Relaxed structures: VRh3Ga2

In VRh3Ga2, one Ga atom in 8 was replaced by Zn, Cd or In. All runs used one cell of 24 atoms, in which the atoms and the lattice relaxed.

VRh3Ga2 (P4/mmm), relaxed in HSE06:
{"group": "P4/mmm", "cell": {"a": 2.846, "c": 9.915}, "sites": [["Ga", "2g", 0, 0, 0.3367], ["Rh", "1d", 0.5, 0.5, 0.5], ["Rh", "2h", 0.5, 0.5, 0.175], ["V", "1a", 0, 0, 0]]}

VRh3Ga2 (P4/mmm), relaxed in HSEsol:
{"group": "P4/mmm", "cell": {"a": 2.823, "c": 9.837}, "sites": [["Ga", "2g", 0, 0, 0.3368], ["Rh", "1d", 0.5, 0.5, 0.5], ["Rh", "2h", 0.5, 0.5, 0.175], ["V", "1a", 0, 0, 0]]}

Zn substituting for Ga in VRh3Ga2 (P4/mmm), 1 in 8, relaxed in r2SCAN:
{"group": "I4mm", "cell": {"a": 5.715, "c": 19.8}, "sites": [["Ga", "2a", 0, 0, 0.3305], ["Ga", "2a", 0, 0, 0.6684], ["Ga", "2a", 0, 0, 0.8315], ["Ga", "4b", 0, 0.5, 0.1685], ["Ga", "4b", 0, 0.5, 0.3315], ["Rh", "8c", 0.2489, 0.2489, 0.7507], ["Rh", "8c", 0.2492, 0.2492, 0.5862], ["Rh", "8c", 0.2498, 0.2498, 0.4131], ["V", "2a", 0, 0, 0.0003], ["V", "2a", 0, 0, 0.5007], ["V", "4b", 0, 0.5, 0.0001], ["Zn", "2a", 0, 0, 0.1684]]}

Zn substituting for Ga in VRh3Ga2 (P4/mmm), 1 in 8, relaxed in PBEsol:
{"group": "I4mm", "cell": {"a": 5.68, "c": 19.812}, "sites": [["Ga", "2a", 0, 0, 0.3307], ["Ga", "2a", 0, 0, 0.6683], ["Ga", "2a", 0, 0, 0.8317], ["Ga", "4b", 0, 0.5, 0.1683], ["Ga", "4b", 0, 0.5, 0.3317], ["Rh", "8c", 0.249, 0.249, 0.7507], ["Rh", "8c", 0.2492, 0.2492, 0.5855], ["Rh", "8c", 0.2498, 0.2498, 0.4138], ["V", "2a", 0, 0, 0.0003], ["V", "2a", 0, 0, 0.5006], ["V", "4b", 0, 0.5, 0.0001], ["Zn", "2a", 0, 0, 0.1681]]}

Zn substituting for Ga in VRh3Ga2 (P4/mmm), 1 in 8, relaxed in HSE06:
{"group": "I4mm", "cell": {"a": 5.684, "c": 19.857}, "sites": [["Ga", "2a", 0, 0, 0.3304], ["Ga", "2a", 0, 0, 0.6684], ["Ga", "2a", 0, 0, 0.8317], ["Ga", "4b", 0, 0.5, 0.1685], ["Ga", "4b", 0, 0.5, 0.3316], ["Rh", "8c", 0.2486, 0.2486, 0.7509], ["Rh", "8c", 0.249, 0.249, 0.5862], ["Rh", "8c", 0.2497, 0.2497, 0.4129], ["V", "2a", 0, 0, 0.0002], ["V", "2a", 0, 0, 0.5006], ["V", "4b", 0, 0.5, 0.0001], ["Zn", "2a", 0, 0, 0.1685]]}

Zn substituting for Ga in VRh3Ga2 (P4/mmm), 1 in 8, relaxed in HSEsol:
{"group": "I4mm", "cell": {"a": 5.637, "c": 19.702}, "sites": [["Ga", "2a", 0, 0, 0.3305], ["Ga", "2a", 0, 0, 0.6684], ["Ga", "2a", 0, 0, 0.8316], ["Ga", "4b", 0, 0.5, 0.1685], ["Ga", "4b", 0, 0.5, 0.3316], ["Rh", "8c", 0.2488, 0.2488, 0.7508], ["Rh", "8c", 0.2491, 0.2491, 0.5864], ["Rh", "8c", 0.2497, 0.2497, 0.4128], ["V", "2a", 0, 0, 0.0002], ["V", "2a", 0, 0, 0.5006], ["V", "4b", 0, 0.5, 0.0001], ["Zn", "2a", 0, 0, 0.1685]]}

Cd substituting for Ga in VRh3Ga2 (P4/mmm), 1 in 8, relaxed in r2SCAN:
{"group": "I4mm", "cell": {"a": 5.735, "c": 20.046}, "sites": [["Cd", "2a", 0, 0, 0.1681], ["Ga", "2a", 0, 0, 0.3307], ["Ga", "2a", 0, 0, 0.6688], ["Ga", "2a", 0, 0, 0.834], ["Ga", "4b", 0, 0.5, 0.1687], ["Ga", "4b", 0, 0.5, 0.3329], ["Rh", "8c", 0.2446, 0.2446, 0.5821], ["Rh", "8c", 0.2451, 0.2451, 0.7546], ["Rh", "8c", 0.2495, 0.2495, 0.4135], ["V", "2a", 0, 0, 0.4983], ["V", "2a", 0, 0, 0.9991], ["V", "4b", 0, 0.5, 0.4987]]}

Cd substituting for Ga in VRh3Ga2 (P4/mmm), 1 in 8, relaxed in PBEsol:
{"group": "I4mm", "cell": {"a": 5.697, "c": 20.061}, "sites": [["Cd", "2a", 0, 0, 0.1679], ["Ga", "2a", 0, 0, 0.331], ["Ga", "2a", 0, 0, 0.6686], ["Ga", "2a", 0, 0, 0.8342], ["Ga", "4b", 0, 0.5, 0.1685], ["Ga", "4b", 0, 0.5, 0.333], ["Rh", "8c", 0.2449, 0.2449, 0.5816], ["Rh", "8c", 0.2454, 0.2454, 0.7545], ["Rh", "8c", 0.2496, 0.2496, 0.414], ["V", "2a", 0, 0, 0.4983], ["V", "2a", 0, 0, 0.9992], ["V", "4b", 0, 0.5, 0.4987]]}

Cd substituting for Ga in VRh3Ga2 (P4/mmm), 1 in 8, relaxed in HSE06:
{"group": "I4mm", "cell": {"a": 5.702, "c": 20.099}, "sites": [["Cd", "2a", 0, 0, 0.1682], ["Ga", "2a", 0, 0, 0.3307], ["Ga", "2a", 0, 0, 0.6688], ["Ga", "2a", 0, 0, 0.834], ["Ga", "4b", 0, 0.5, 0.1687], ["Ga", "4b", 0, 0.5, 0.3328], ["Rh", "8c", 0.2447, 0.2447, 0.5825], ["Rh", "8c", 0.2452, 0.2452, 0.7546], ["Rh", "8c", 0.2495, 0.2495, 0.4131], ["V", "2a", 0, 0, 0.4985], ["V", "2a", 0, 0, 0.9989], ["V", "4b", 0, 0.5, 0.4986]]}

Cd substituting for Ga in VRh3Ga2 (P4/mmm), 1 in 8, relaxed in HSEsol:
{"group": "I4mm", "cell": {"a": 5.657, "c": 19.919}, "sites": [["Cd", "2a", 0, 0, 0.1682], ["Ga", "2a", 0, 0, 0.3308], ["Ga", "2a", 0, 0, 0.6687], ["Ga", "2a", 0, 0, 0.8338], ["Ga", "4b", 0, 0.5, 0.1687], ["Ga", "4b", 0, 0.5, 0.3328], ["Rh", "8c", 0.2449, 0.2449, 0.5824], ["Rh", "8c", 0.2454, 0.2454, 0.7545], ["Rh", "8c", 0.2496, 0.2496, 0.4132], ["V", "2a", 0, 0, 0.4984], ["V", "2a", 0, 0, 0.999], ["V", "4b", 0, 0.5, 0.4987]]}

In substituting for Ga in VRh3Ga2 (P4/mmm), 1 in 8, relaxed in r2SCAN:
{"group": "I4mm", "cell": {"a": 5.733, "c": 20.094}, "sites": [["Ga", "2a", 0, 0, 0.3317], ["Ga", "2a", 0, 0, 0.6687], ["Ga", "2a", 0, 0, 0.8342], ["Ga", "4b", 0, 0.5, 0.1685], ["Ga", "4b", 0, 0.5, 0.3329], ["In", "2a", 0, 0, 0.1681], ["Rh", "8c", 0.2451, 0.2451, 0.583], ["Rh", "8c", 0.2459, 0.2459, 0.754], ["Rh", "8c", 0.2497, 0.2497, 0.4132], ["V", "2a", 0, 0, 0.4977], ["V", "2a", 0, 0, 0.999], ["V", "4b", 0, 0.5, 0.4985]]}

In substituting for Ga in VRh3Ga2 (P4/mmm), 1 in 8, relaxed in PBEsol:
{"group": "I4mm", "cell": {"a": 5.696, "c": 20.113}, "sites": [["Ga", "2a", 0, 0, 0.332], ["Ga", "2a", 0, 0, 0.6686], ["Ga", "2a", 0, 0, 0.8343], ["Ga", "4b", 0, 0.5, 0.1684], ["Ga", "4b", 0, 0.5, 0.3331], ["In", "2a", 0, 0, 0.1679], ["Rh", "8c", 0.2452, 0.2452, 0.5822], ["Rh", "8c", 0.246, 0.246, 0.754], ["Rh", "8c", 0.2498, 0.2498, 0.414], ["V", "2a", 0, 0, 0.4976], ["V", "2a", 0, 0, 0.9991], ["V", "4b", 0, 0.5, 0.4985]]}

In substituting for Ga in VRh3Ga2 (P4/mmm), 1 in 8, relaxed in HSE06:
{"group": "I4mm", "cell": {"a": 5.711, "c": 20.06}, "sites": [["Ga", "2a", 0, 0, 0.3318], ["Ga", "2a", 0, 0, 0.6687], ["Ga", "2a", 0, 0, 0.834], ["Ga", "4b", 0, 0.5, 0.1684], ["Ga", "4b", 0, 0.5, 0.3328], ["In", "2a", 0, 0, 0.1682], ["Rh", "8c", 0.2452, 0.2452, 0.5835], ["Rh", "8c", 0.246, 0.246, 0.7538], ["Rh", "8c", 0.2497, 0.2497, 0.4129], ["V", "2a", 0, 0, 0.4978], ["V", "2a", 0, 0, 0.9989], ["V", "4b", 0, 0.5, 0.4986]]}

In substituting for Ga in VRh3Ga2 (P4/mmm), 1 in 8, relaxed in HSEsol:
{"group": "I4mm", "cell": {"a": 5.665, "c": 19.906}, "sites": [["Ga", "2a", 0, 0, 0.3318], ["Ga", "2a", 0, 0, 0.6688], ["Ga", "2a", 0, 0, 0.834], ["Ga", "4b", 0, 0.5, 0.1684], ["Ga", "4b", 0, 0.5, 0.3328], ["In", "2a", 0, 0, 0.1682], ["Rh", "8c", 0.2453, 0.2453, 0.5835], ["Rh", "8c", 0.2461, 0.2461, 0.7538], ["Rh", "8c", 0.2497, 0.2497, 0.4129], ["V", "2a", 0, 0, 0.4978], ["V", "2a", 0, 0, 0.999], ["V", "4b", 0, 0.5, 0.4986]]}
